Relaxed structures from a DFT study of Cr on Sr's site in SrTiO3 (Pm-3m)

They can include metastable forms and reference structures, such as a clean host or a free molecule. Learned potentials proposed many of the starting structures, and made any amorphous part.

A periodic cell (CrO36Sr11Ti12, charge +4), relaxed in r2SCAN:
60
Lattice="3.9067 7.8133 3.9067 3.9067 3.9067 -7.8133 -3.9067 7.8133 -3.9067" pbc="T T T"
O -0.076 11.653 -11.358
O 2.024 15.712 -9.523
Sr 3.799 7.746 -7.868
Sr 0.021 11.717 -7.877
O 2.005 9.789 -7.788
O 1.895 13.564 -7.817
O 1.913 15.651 -6.059
Ti 2.02 5.755 -5.97
O 3.909 5.944 -5.852
O 1.97 7.822 -5.881
O -0.066 9.678 -5.947
Ti 1.95 9.697 -5.916
Ti 1.854 13.609 -5.935
O 3.884 13.585 -5.924
Ti 5.72 13.722 -5.895
O -0.055 5.923 -5.831
Ti -1.881 9.844 -5.767
O 1.899 11.708 -5.784
O 5.892 15.55 -5.819
O 3.958 9.83 -5.698
O 3.857 17.477 -5.732
O 6.03 11.629 -5.638
O 1.923 5.858 -3.94
Sr 3.826 7.73 -3.947
Sr -0.012 7.771 -3.92
O 1.82 9.718 -3.909
O -1.843 9.966 -3.875
Sr 0.058 11.693 -3.949
Sr 3.84 11.732 -3.915
O 5.693 13.689 -3.889
O 1.893 13.791 -3.869
Sr 3.922 15.579 -3.921
O 1.824 3.833 -2.074
Ti 1.844 5.833 -2.103
Ti -2.038 5.9 -2.051
O 3.923 9.732 -2.148
O -0.028 5.823 -1.964
O 3.849 5.806 -1.962
O -1.888 7.809 -1.964
O 1.908 7.769 -1.951
Ti -1.977 9.697 -1.98
Ti 1.905 9.702 -2.035
O 1.9 11.719 -2.01
Ti 2.039 13.568 -1.974
O -0.001 9.77 -1.86
O 5.754 11.662 -1.872
O -0.068 13.86 -1.761
Ti 5.83 9.72 -1.723
O 1.692 15.592 -1.679
Sr 3.842 7.744 -0.293
Sr -0.084 7.796 -0.088
O 1.926 5.751 -0.012
O 2.068 9.694 0.033
Sr 0.014 11.646 0.007
Sr 3.843 11.708 -0.034
O 1.962 13.496 0.029
O 5.661 9.556 0.068
Ti 1.861 5.752 1.754
O 3.86 9.476 2.188
Cr 3.883 7.781 2.729

A periodic cell (CrO36Sr11Ti12, charge +2, atomic moments summing to 1.8 μB), relaxed in r2SCAN:
60
Lattice="3.9067 7.8133 3.9067 3.9067 3.9067 -7.8133 -3.9067 7.8133 -3.9067" pbc="T T T"
Ti 1.89 13.623 -9.813
O 1.991 11.745 -9.612
O -1.744 9.992 -7.855
O 2.043 6.18 -7.812
Sr 0.002 7.788 -7.789
O 1.765 9.682 -7.843
Sr 0.026 11.786 -7.824
O 2.048 13.79 -7.779
O 3.921 17.731 -6.375
Ti 1.981 5.932 -5.954
O 3.927 9.801 -6.022
Ti 1.871 9.779 -5.924
O 1.959 11.733 -5.937
Ti 1.928 13.652 -5.88
Ti -2.008 9.731 -5.79
Ti 5.855 13.753 -5.842
O 3.938 5.972 -5.724
O 1.947 7.834 -5.714
O 0.021 9.808 -5.742
O 3.939 13.613 -5.717
O 2.031 15.665 -5.696
O 6.045 11.72 -5.322
Sr -0.028 3.926 -3.89
O 1.879 5.69 -3.935
O -1.593 5.967 -3.888
Sr 3.864 7.812 -3.906
Sr 0.021 7.864 -3.919
O -1.998 9.714 -3.896
O 5.73 9.66 -3.901
O 2.065 9.881 -3.883
Cr 7.017 10.991 -3.925
Sr 0.004 11.68 -3.94
Sr 3.802 11.732 -3.901
O 1.765 13.586 -3.825
O 6.083 11.718 -2.467
Ti -1.942 5.931 -2.054
O 3.94 5.903 -2.052
O 1.997 7.829 -2.08
O -1.862 11.756 -2.065
O 3.959 13.605 -2.09
O 2.052 15.676 -2.105
Ti 1.946 5.836 -2.024
Ti 1.897 9.746 -1.973
O 0.019 9.758 -2.009
Ti 1.985 13.686 -1.912
O 1.998 3.957 -1.789
O 0.039 5.876 -1.777
Ti 5.79 9.699 -1.828
O 3.952 9.848 -1.801
O 1.9 11.755 -1.793
O 0.029 13.862 -1.408
Sr -0.011 3.918 -0.06
Sr -0.04 7.836 -0.041
Sr 3.922 7.838 0.045
Sr -0.018 11.636 -0.019
O 2.169 6.07 0.072
O 1.877 9.564 0.068
Ti 1.85 5.767 1.845
O 3.947 9.863 1.807
O 1.897 11.753 1.804

A periodic cell (CrO36Sr11Ti12, atomic moments summing to 3.4 μB), relaxed in r2SCAN:
60
Lattice="3.9067 7.8133 3.9067 3.9067 3.9067 -7.8133 -3.9067 7.8133 -3.9067" pbc="T T T"
O 1.592 11.705 -9.888
Ti 1.916 9.792 -9.771
Ti 1.981 13.749 -9.696
O 2.339 5.753 -7.828
Sr 0 7.847 -7.809
Sr 3.914 7.883 -7.776
O -1.797 9.831 -7.847
O 1.839 9.814 -7.825
Sr 3.936 11.727 -7.775
O 2.137 13.655 -7.818
Sr 0.003 11.741 -7.743
Cr 3.913 4.511 -7.214
O 2.331 3.894 -6.007
O -1.773 7.79 -5.951
O 0.002 13.567 -5.966
O 1.801 7.804 -5.911
O 3.902 9.655 -5.948
O 2.067 11.719 -5.866
O 5.717 11.704 -5.908
O 3.925 17.291 -5.941
Ti 1.925 5.917 -5.791
Ti -2.002 9.741 -5.842
Ti 1.956 9.8 -5.835
Ti 5.897 9.832 -5.797
Ti 1.985 13.698 -5.804
O 1.827 15.612 -5.844
O -0.029 9.886 -5.691
O 3.95 13.781 -5.684
O 3.917 6.084 -5.618
Sr -0.013 3.899 -3.874
O -1.786 5.785 -3.934
O 1.809 5.798 -3.916
Sr -0.044 7.816 -3.906
O -2.319 9.63 -3.93
O 5.744 9.672 -3.927
O 2.069 9.758 -3.92
Sr 3.938 11.711 -3.904
Sr 0.024 11.757 -3.9
O 1.857 13.645 -3.918
Sr 3.91 7.852 -3.846
O -0.043 9.6 -2.13
O 3.967 13.495 -2.12
O 2.097 7.82 -1.979
Ti 5.935 9.787 -1.951
O -1.81 11.703 -2.04
O 1.82 11.701 -1.984
O -1.788 3.881 -1.917
O 1.817 3.9 -1.902
Ti 1.946 5.866 -1.901
O -0.024 6.055 -1.854
Ti 1.982 9.784 -1.934
O 3.939 9.934 -1.862
O 0.016 13.743 -1.911
Ti 1.91 13.701 -1.911
O 2.039 5.878 -0.013
Sr 3.915 7.791 -0.007
O 1.8 9.769 -0.027
Sr 0.033 11.729 -0.003
O 3.92 9.671 1.647
Ti 2.02 9.764 1.986

A periodic cell (CrO36Sr11Ti12, charge +1, atomic moments summing to 2.7 μB), relaxed in r2SCAN:
60
Lattice="3.9067 7.8133 3.9067 3.9067 3.9067 -7.8133 -3.9067 7.8133 -3.9067" pbc="T T T"
Ti 1.894 13.628 -9.807
O 2.004 11.752 -9.613
Sr 3.866 11.736 -7.852
O 2.054 6.158 -7.809
Sr 0.013 7.787 -7.795
O 1.784 9.683 -7.833
O -1.762 9.974 -7.837
Sr 0.025 11.767 -7.839
O 2.061 13.802 -7.783
O 3.919 17.725 -6.269
Ti 1.969 5.876 -5.953
O 3.933 9.804 -6.006
Ti 1.887 9.761 -5.913
O 1.968 11.739 -5.94
Ti 1.927 13.652 -5.88
Ti -2.003 9.741 -5.798
Ti 5.857 13.687 -5.84
O 3.94 5.971 -5.72
O 1.962 7.844 -5.714
O 0.024 9.807 -5.733
O 3.929 13.638 -5.717
O 2.021 15.665 -5.698
O 6.013 11.737 -5.435
O 1.869 5.696 -3.927
O -1.64 5.976 -3.895
Sr 0.018 7.846 -3.929
Sr 3.878 7.817 -3.909
O -2.001 9.714 -3.896
O 5.743 9.667 -3.893
O 2.076 9.89 -3.881
Cr 7.082 10.999 -3.903
Sr 0.007 11.692 -3.937
Sr 3.838 11.73 -3.906
O 1.777 13.584 -3.842
O 6.03 11.735 -2.346
O 3.933 5.901 -2.061
O 1.991 7.829 -2.084
O -1.87 11.764 -2.062
O 3.949 13.63 -2.088
O 2.047 15.675 -2.107
Ti 1.945 5.844 -2.02
Ti -1.959 5.901 -2.043
O 0.022 9.766 -2.023
Ti 1.904 9.758 -1.975
Ti 1.953 13.696 -1.922
O 1.999 3.951 -1.796
O 0.035 5.878 -1.792
Ti 5.797 9.72 -1.837
O 3.943 9.835 -1.799
O 1.914 11.748 -1.797
O 0.023 13.844 -1.528
Sr -0.009 3.915 -0.053
O 2.141 6.052 0.05
Sr -0.012 11.662 -0.013
Sr 3.862 11.743 0.018
Sr 3.91 7.827 0.053
O 1.867 9.576 0.059
O 3.948 9.863 1.805
O 1.912 11.758 1.818
Ti 1.887 5.805 1.857

A periodic cell (CrO36Sr11Ti12, charge +3, atomic moments summing to 0.9 μB), relaxed in r2SCAN:
60
Lattice="3.9067 7.8133 3.9067 3.9067 3.9067 -7.8133 -3.9067 7.8133 -3.9067" pbc="T T T"
O -0.107 11.608 -11.317
Ti 1.924 13.609 -9.782
O 1.981 7.743 -9.711
O -0.045 9.656 -9.606
O 2.004 15.701 -9.505
Sr 3.802 7.728 -7.874
Sr 0.017 11.715 -7.854
Sr 3.831 11.709 -7.885
O 2.02 9.792 -7.778
O 1.886 13.554 -7.808
O 1.917 15.651 -6.066
Ti 2.01 5.759 -5.96
O 1.966 7.817 -5.88
O -0.069 9.683 -5.95
Ti 1.943 9.695 -5.906
Ti 1.875 13.613 -5.927
O 3.891 13.593 -5.929
Ti 5.758 13.712 -5.898
O -0.054 5.918 -5.813
O 3.905 5.941 -5.843
Ti -1.915 9.813 -5.758
O 1.899 11.704 -5.775
O 3.95 9.815 -5.673
O 5.991 11.631 -5.678
O 1.931 5.872 -3.929
Sr 3.822 7.729 -3.938
Sr -0.027 7.775 -3.927
O 1.804 9.704 -3.901
O -1.838 9.967 -3.862
Sr 0.057 11.696 -3.944
Sr 3.838 11.745 -3.922
O 5.687 13.68 -3.879
O 1.919 13.792 -3.883
Sr 3.926 15.575 -3.907
O 3.924 9.73 -2.161
O 1.838 3.834 -2.074
Ti 1.853 5.829 -2.092
O -0.026 5.825 -1.968
Ti -2.034 5.898 -2.043
Ti 1.905 9.716 -2.029
O 1.908 11.72 -2.014
Ti 2.022 13.6 -1.975
O 3.854 5.812 -1.938
O -1.879 7.807 -1.949
O 1.908 7.771 -1.924
O -0.004 9.771 -1.846
O 5.737 11.665 -1.84
O -0.068 13.817 -1.803
Ti 5.832 9.726 -1.726
O 1.726 15.598 -1.714
Sr 3.847 7.752 -0.258
O 1.9 5.729 -0.01
O 2.071 9.721 0.024
Sr 0.026 11.65 -0.003
Sr 3.839 11.713 -0.019
O 1.955 13.495 0.036
O 5.664 9.566 0.053
Ti 1.867 5.756 1.759
O 3.866 9.518 2.167
Cr 3.856 7.758 2.778

A periodic cell (CrO36Sr11Ti12, charge +4), relaxed in r2SCAN:
60
Lattice="3.9067 7.8133 3.9067 3.9067 3.9067 -7.8133 -3.9067 7.8133 -3.9067" pbc="T T T"
Ti 1.863 9.896 -9.77
Ti 2.006 13.752 -9.592
O 1.95 11.72 -9.55
Cr 3.878 5.117 -7.79
Sr -0.018 7.844 -7.805
Sr 3.882 8.113 -7.809
Sr 0.047 11.741 -7.757
O 1.852 13.837 -7.769
Sr 3.909 15.752 -7.808
O 2.124 5.708 -7.733
O 1.878 9.692 -7.746
O 3.817 19.206 -7.746
O 3.81 5.669 -6.028
Ti -1.897 9.852 -5.946
O 2.011 11.745 -5.95
Ti 5.693 13.733 -5.926
O 3.836 9.701 -5.811
Ti 1.965 9.848 -5.847
O -0.069 9.877 -5.753
Ti 5.848 9.879 -5.763
O 5.636 11.707 -5.842
O -0.041 13.576 -5.813
O 3.858 13.809 -5.804
Ti 1.826 6.042 -5.738
O 1.812 7.817 -5.72
Ti 1.839 13.625 -5.738
O 1.771 15.629 -5.666
O 3.823 17.52 -5.742
O 1.997 5.628 -3.954
O 1.869 2.194 -3.896
O -1.898 5.879 -3.879
Sr 3.851 7.869 -3.865
O -2.24 9.538 -3.853
O 1.927 9.887 -3.875
Sr 3.826 11.737 -3.929
O 1.921 13.562 -3.882
Sr -0.113 3.989 -3.832
Sr -0.109 7.895 -3.807
O 5.764 9.644 -3.845
Sr -0.063 11.781 -3.827
O 2.078 15.618 -2.101
O 2.021 7.829 -2.037
Ti 1.986 9.887 -1.979
O 3.958 13.458 -2.009
O -0.049 13.672 -1.999
O -1.9 3.869 -1.901
O -0.018 5.936 -1.943
Ti 1.901 5.935 -1.88
Ti 5.821 9.577 -1.939
O -0.056 9.748 -1.941
O 3.935 10.019 -1.94
Ti 1.85 13.775 -1.886
O 1.791 3.866 -1.772
O 1.822 11.729 -1.838
O 1.898 5.953 0.013
Sr -0.003 7.84 -0.004
O 1.986 9.715 0.048
Sr 3.814 7.803 0.1
O 1.87 3.874 1.861
O 3.848 9.543 2.223

A periodic cell (CrO36Sr11Ti12, charge +3, atomic moments summing to 0.9 μB), relaxed in r2SCAN:
60
Lattice="3.9067 7.8133 3.9067 3.9067 3.9067 -7.8133 -3.9067 7.8133 -3.9067" pbc="T T T"
O 1.974 15.666 -9.672
O 1.881 9.842 -7.853
Sr 0.046 11.741 -7.939
Sr 3.87 7.733 -7.81
Sr 3.863 11.706 -7.803
O 1.965 13.596 -7.818
Sr 3.872 15.368 -7.804
O 3.919 17.782 -6.088
O 2.056 7.828 -5.975
O 2.056 15.664 -6.017
Ti 2.007 5.794 -5.925
O -0.07 9.511 -5.865
O 3.919 9.821 -5.861
Ti -1.954 9.984 -5.882
Ti 1.958 13.622 -5.929
O 3.886 13.608 -5.87
O 5.772 15.675 -5.891
O 3.916 5.88 -5.806
O -0.081 6.104 -5.816
Ti 1.878 9.678 -5.832
O 1.83 11.717 -5.76
O 1.783 3.948 -5.703
Sr 3.927 7.773 -3.98
O -1.886 9.932 -3.965
Sr 4.005 11.652 -3.994
Sr 3.972 15.571 -3.989
O 1.942 6.003 -3.92
Sr 0.028 7.803 -3.865
O 1.935 9.655 -3.932
O 6.067 9.973 -3.945
Sr 0.003 11.704 -3.931
O 5.765 13.682 -3.933
O 1.881 13.925 -3.861
O 2.003 17.363 -3.913
O 2.117 3.928 -2.157
O 0.045 2.065 -2.076
O 3.933 9.674 -2.055
O 2.078 11.732 -2.107
Ti 2.034 13.508 -2.065
O 0.006 5.737 -2
Ti 2.005 5.928 -2.049
O 3.903 5.982 -1.985
O -1.763 7.853 -1.97
Ti -1.985 9.681 -2.049
Ti 1.908 9.708 -1.958
O 0.033 9.872 -1.996
Ti -1.868 5.818 -1.896
Ti 5.792 9.701 -1.904
O 1.85 7.811 -1.844
O 0.054 13.833 -1.824
O 0.079 0.382 -0.101
Sr 3.828 7.813 -0.051
O 1.985 9.88 -0.061
O 1.794 13.817 -0.077
O 2.004 5.713 -0.032
Sr 3.884 11.714 -0.007
Cr 0.022 14.476 -0.05
O 1.928 7.838 1.734
Ti 1.874 5.796 1.827
Ti 2.005 9.66 1.958

A periodic cell (CrO36Sr11Ti12, charge +2, atomic moments summing to 1.8 μB), relaxed in r2SCAN:
60
Lattice="3.9067 7.8133 3.9067 3.9067 3.9067 -7.8133 -3.9067 7.8133 -3.9067" pbc="T T T"
O 1.932 11.721 -9.735
O -1.8 9.882 -7.867
Sr 0.03 11.717 -7.869
Sr -0.009 7.872 -7.847
O 1.922 9.784 -7.839
O 2.146 13.683 -7.796
O 2.378 3.847 -6.205
O 1.886 7.723 -6.013
O 3.962 9.581 -6.011
O 0.05 13.578 -6.028
O 3.984 17.388 -5.975
Ti 2 5.858 -5.888
O -1.686 7.839 -5.935
Ti 1.914 9.766 -5.948
O 2.104 11.71 -5.872
Ti 1.927 13.659 -5.909
O 1.858 15.667 -5.9
Ti -2.001 9.708 -5.828
O 0.065 9.851 -5.818
O 4 6.062 -5.718
O 5.752 11.695 -5.714
O 3.94 13.787 -5.661
Cr 6.825 11.479 -4.169
O 1.903 5.733 -4.001
Sr 0.025 11.662 -3.985
O 6.256 13.349 -3.981
Sr -0.007 3.888 -3.871
O -1.67 5.807 -3.897
Sr 0.008 7.804 -3.925
Sr 3.909 7.817 -3.902
O 2.085 9.733 -3.944
O -1.957 9.813 -3.913
O 5.763 9.923 -3.939
Sr 3.737 11.717 -3.916
O 1.749 13.694 -3.853
O 0.058 9.629 -2.064
O 3.978 13.492 -2.145
Ti 1.95 5.813 -1.988
Ti -1.998 5.901 -2.025
O 2.136 7.82 -2.008
Ti -1.978 9.706 -2.003
Ti 1.919 9.734 -2.013
O 1.763 11.782 -1.959
O -1.792 3.859 -1.883
O 1.928 3.921 -1.92
O 0.094 5.949 -1.851
Ti 5.836 9.737 -1.896
O 3.954 9.974 -1.865
O -1.668 11.755 -1.933
Ti 2.01 13.709 -1.926
O -0.032 14.232 -1.411
Sr 0 3.832 -0.066
Sr -0.024 7.797 -0.062
O 2.21 5.907 0.013
Sr 3.914 7.822 -0.014
O 1.855 9.705 0.015
Sr 0.017 11.72 -0.019
Ti 1.887 5.743 1.835
O 3.972 9.671 1.762
Ti 1.917 9.824 1.885

A periodic cell (CrO36Sr11Ti12, atomic moments summing to 3.4 μB), relaxed in r2SCAN:
60
Lattice="3.9067 7.8133 3.9067 3.9067 3.9067 -7.8133 -3.9067 7.8133 -3.9067" pbc="T T T"
O 1.935 11.701 -9.617
Sr 3.84 7.775 -7.868
Sr -0.053 11.702 -7.91
Sr 3.845 11.707 -7.859
Sr 3.833 15.63 -7.856
O 1.906 6.03 -7.791
O 1.829 9.623 -7.804
O 1.992 13.763 -7.813
Ti 1.948 5.82 -5.952
O 3.873 9.762 -5.961
O 1.905 11.703 -5.966
Ti 1.9 9.732 -5.929
Ti 5.787 9.713 -5.913
Ti -1.961 9.791 -5.911
Ti 1.885 13.647 -5.939
Ti 5.76 13.704 -5.91
O 3.861 17.494 -5.892
O -0.05 9.752 -5.804
O 3.865 13.636 -5.777
O 1.902 15.598 -5.765
O 3.861 5.91 -5.748
O 1.897 7.81 -5.723
O 5.867 11.708 -5.63
Sr -0.06 7.795 -3.96
Sr 3.836 7.786 -3.954
Sr -0.047 11.692 -3.957
Sr 3.89 11.687 -3.95
Sr 3.828 15.617 -3.959
O 1.951 2.005 -3.88
O 1.801 5.742 -3.89
O -1.819 5.867 -3.881
O 5.667 9.592 -3.893
O -2.003 9.72 -3.892
O 1.981 9.881 -3.908
O 1.799 13.569 -3.882
O 3.862 5.824 -2.052
O 1.935 7.796 -2.062
Ti 5.84 9.78 -2.061
Ti 1.863 5.837 -2.019
Ti -2.039 5.889 -2.045
Ti -2.024 9.709 -2.048
O -0.036 9.718 -2.01
Ti 1.894 9.744 -2.023
O 5.784 11.706 -1.992
Ti 1.948 13.602 -1.999
O 3.845 13.653 -2.041
O 3.852 9.774 -1.881
O 1.863 15.605 -1.928
O 1.883 3.889 -1.846
O -0.032 5.865 -1.823
O 1.864 11.7 -1.836
O -0.039 13.712 -1.739
Sr 3.867 7.804 -0.243
O 2.042 5.978 0.024
O 1.86 9.61 0.019
Sr 3.856 11.684 -0.049
O 1.96 3.909 1.861
O 1.943 11.69 1.859
O 3.863 9.689 1.994
Cr 3.886 7.811 2.735

A periodic cell (CrO78Sr25Ti26, charge +4), relaxed in r2SCAN:
130
Lattice="11.72 3.9067 0 0 11.72 -3.9067 3.9067 0 11.72" pbc="T T T"
O 0.015 5.968 -1.955
O 2.047 7.811 -2.006
O 7.852 9.649 -1.983
Ti 9.757 9.676 -1.966
O 3.948 9.832 -1.953
Ti 5.847 9.783 -1.965
Ti 1.937 9.858 -1.979
O 6 11.747 -2.035
Ti 9.797 13.476 -1.973
O 7.874 13.919 -1.956
O 5.806 7.81 -1.91
O 9.649 11.708 -1.855
O 11.706 13.591 -1.894
O 2.02 11.712 -1.787
Sr 7.768 3.878 -0.1
O 9.768 13.938 -0.077
O 1.723 1.749 0.021
O 5.898 2.026 -0.018
Sr 3.938 3.97 -0.007
Cr 11.748 5.086 -0.007
O 5.871 5.798 -0.022
O 1.991 5.917 -0.005
Sr 3.902 7.865 -0.013
Sr 7.735 7.898 -0.025
Sr 11.774 8.121 -0.019
O 1.979 9.688 0.006
O 9.772 9.705 -0.007
O 5.906 9.825 -0.016
Sr 3.966 11.679 0.017
Sr 7.772 11.707 0.011
Sr 11.791 11.761 0.013
O 9.983 5.633 0.052
O 11.68 5.633 1.74
O 1.921 3.853 1.838
O 9.808 11.766 1.788
O 3.9 1.926 1.869
Ti 5.965 1.991 1.897
O 7.928 5.648 1.852
Ti 5.83 5.867 1.944
O 5.988 7.787 1.883
O 3.937 9.703 1.945
O 7.846 9.819 1.947
O 11.737 9.757 1.941
Ti 9.769 9.909 1.933
O 2.023 11.726 1.903
O 7.809 13.648 1.934
Ti 9.768 13.749 1.909
O 11.72 13.715 1.933
O 5.785 3.912 1.994
Ti 1.963 5.914 1.957
O 3.931 5.891 1.951
Ti 9.709 6.046 2.033
O 1.936 7.8 2.004
O 9.763 7.812 1.999
Ti 1.984 9.788 1.957
Ti 5.877 9.776 1.981
O 5.835 11.724 2.006
Ti 2.085 1.974 2.056
O 9.894 5.639 3.81
O 5.86 1.899 3.875
O 1.883 2.049 3.889
Sr 3.955 3.968 3.929
O 1.984 5.782 3.895
O 5.929 5.904 3.874
Sr 3.927 7.841 3.918
O 5.883 9.699 3.888
O 9.798 9.882 3.866
Sr 3.937 11.681 3.88
Sr 7.836 11.729 3.866
Sr 11.762 11.764 3.898
O 9.738 13.607 3.882
O 13.679 13.688 3.893
Sr 7.769 3.928 3.955
Sr 11.822 3.879 3.976
Sr 7.756 7.904 3.97
Sr 11.764 7.931 3.959
O 9.845 7.802 5.695
O 6.005 11.722 5.724
O 3.906 1.995 5.794
Ti 5.862 1.977 5.779
O 5.909 3.901 5.8
O 3.938 5.829 5.837
Ti 5.884 5.917 5.848
O 7.865 5.895 5.813
O 3.92 9.74 5.771
O 7.839 9.699 5.822
Ti 9.75 9.804 5.832
O 11.739 9.816 5.842
O 13.725 11.719 5.833
O 11.713 13.584 5.823
Ti 9.845 13.684 5.811
O 9.742 3.921 5.949
O 11.761 5.811 5.9
Ti 9.798 5.896 5.898
Ti 13.697 5.904 5.86
O 5.856 7.803 5.895
O 13.65 7.813 5.915
Ti 13.693 9.82 5.852
Ti 5.853 9.864 5.902
O 9.69 11.733 5.906
Ti 13.744 13.728 5.878
Sr 3.942 3.987 7.744
Sr 11.719 11.686 7.746
O 5.777 2.027 7.825
Sr 11.721 3.868 7.762
Sr 7.843 3.955 7.766
O 5.894 5.793 7.807
O 13.795 5.849 7.839
O 9.801 5.961 7.792
Sr 3.964 7.855 7.767
Sr 7.815 7.86 7.799
Sr 11.686 7.869 7.758
O 9.78 9.702 7.783
O 5.975 9.752 7.811
O 13.713 9.79 7.827
O 3.914 11.356 7.82
Sr 7.85 11.706 7.798
O 13.598 13.625 7.836
Ti 5.972 2.001 9.65
O 9.873 3.921 9.667
O 13.516 3.897 9.69
O 7.827 5.761 9.744
Ti 13.57 5.829 9.667
Ti 5.855 5.941 9.742
O 7.791 2.063 9.832
Ti 9.709 5.883 9.772
O 11.762 5.974 9.825
O 13.84 7.76 9.807
O 5.728 3.863 9.867
O 3.898 1.737 10.025

A periodic cell (CrO78Sr25Ti26, charge +2, atomic moments summing to 1.8 μB), relaxed in r2SCAN:
130
Lattice="11.72 3.9067 0 0 11.72 -3.9067 3.9067 0 11.72" pbc="T T T"
O 5.988 13.713 -3.9
O 11.708 13.825 -2.48
O 1.847 7.837 -2.002
Ti 1.972 9.769 -2.035
O 7.808 9.794 -2.033
O 5.861 11.704 -2.01
O 5.913 7.797 -1.879
Ti 5.835 9.742 -1.931
Ti 9.739 9.702 -1.949
O 11.693 9.714 -1.875
O 3.898 9.722 -1.766
O 2.013 11.72 -1.812
O 9.817 11.73 -1.769
Ti 9.675 13.565 -1.821
O 7.845 13.709 -1.782
O 1.925 1.933 0.015
Sr 3.869 3.901 0.013
Sr 7.702 3.901 0.009
O 5.791 5.787 0.009
O 2.003 5.938 0.019
O 9.783 6.198 0.006
Sr 3.896 7.77 -0.005
Sr 7.753 7.803 0.018
Sr 11.753 7.805 0.011
O 9.655 9.596 0.008
O 1.698 9.672 -0.012
O 5.96 9.807 0.023
Sr 11.731 11.626 0.045
Sr 3.904 11.716 0.014
O 10.002 13.882 -0.042
Sr 7.742 11.655 0.054
O 9.929 3.891 1.421
O 3.873 9.712 1.785
O 1.961 11.702 1.84
O 9.777 11.715 1.795
O 7.823 13.633 1.805
Ti 1.887 1.902 1.924
O 3.913 1.945 1.876
O 1.98 3.905 1.894
O 7.833 5.755 1.905
Ti 9.767 5.914 1.894
O 5.893 7.792 1.926
Ti 1.92 9.742 1.872
O 11.699 9.726 1.888
Ti 5.778 1.937 1.986
O 5.833 3.887 2.023
Ti 1.939 5.809 1.975
Ti 5.847 5.831 1.956
O 3.898 5.872 2.031
Ti 5.809 9.747 1.978
Ti 9.734 9.761 1.966
O 5.821 11.703 2.034
Ti 9.76 13.673 2.011
O 11.724 5.927 2.068
O 1.912 7.814 2.094
O 9.714 7.799 2.147
O 7.781 9.782 2.098
O 11.717 13.678 2.152
O 5.751 1.874 3.917
O 2.024 2.053 3.943
Sr 3.886 3.876 3.911
Sr 11.769 3.965 3.885
O 9.709 5.625 3.878
O 5.905 5.903 3.916
Sr 3.9 7.739 3.861
Sr 7.775 7.793 3.911
Sr 11.713 7.795 3.914
O 13.586 9.639 3.939
O 9.852 9.884 3.906
Sr 7.784 11.71 3.914
Sr 11.674 11.661 3.883
Sr 3.946 11.77 3.921
O 9.634 13.551 3.902
Sr 7.744 3.916 3.96
O 5.6 9.703 3.957
O 13.9 13.871 3.97
O 9.773 7.794 5.731
O 7.792 9.734 5.694
O 13.714 11.732 5.713
Ti 13.578 13.561 5.742
O 11.743 13.719 5.702
O 5.879 3.9 5.811
O 3.883 5.808 5.812
Ti 9.749 5.835 5.821
O 11.709 5.831 5.82
O 5.914 11.725 5.77
Ti 5.861 1.947 5.892
Ti 13.675 5.807 5.869
Ti 5.833 5.858 5.861
O 7.794 5.899 5.907
O 5.754 7.831 5.92
Ti 9.745 9.748 5.852
Ti 13.65 9.684 5.887
Ti 5.873 9.779 5.904
Ti 9.686 13.656 5.888
O 3.901 1.97 5.974
O 9.715 3.889 5.988
O 11.706 9.771 5.959
O 9.769 11.709 5.95
O 13.638 7.792 6.058
O 3.892 9.918 6.412
O 5.97 2.011 7.818
Sr 3.93 3.896 7.821
Sr 7.775 3.911 7.84
Sr 11.657 3.925 7.778
O 5.793 5.812 7.821
O 9.811 5.929 7.814
Sr 3.908 7.716 7.82
Sr 7.811 7.765 7.806
Sr 11.667 7.779 7.81
O 9.631 9.669 7.815
O 6.189 9.78 7.825
O 13.718 9.932 7.827
Sr 7.798 11.736 7.824
Sr 11.64 11.65 7.823
O 13.506 13.511 7.826
Cr 14.794 14.835 7.821
O 13.607 5.604 7.883
O 13.618 7.799 9.57
O 3.915 2.029 9.669
O 9.729 3.892 9.692
O 7.803 5.912 9.717
Ti 5.792 1.902 9.822
O 5.895 3.92 9.837
Ti 5.843 5.835 9.78
Ti 9.752 5.842 9.753
O 11.736 5.757 9.84
Ti 13.672 5.885 9.808
O 7.823 1.946 9.88
O 13.833 3.895 10.321
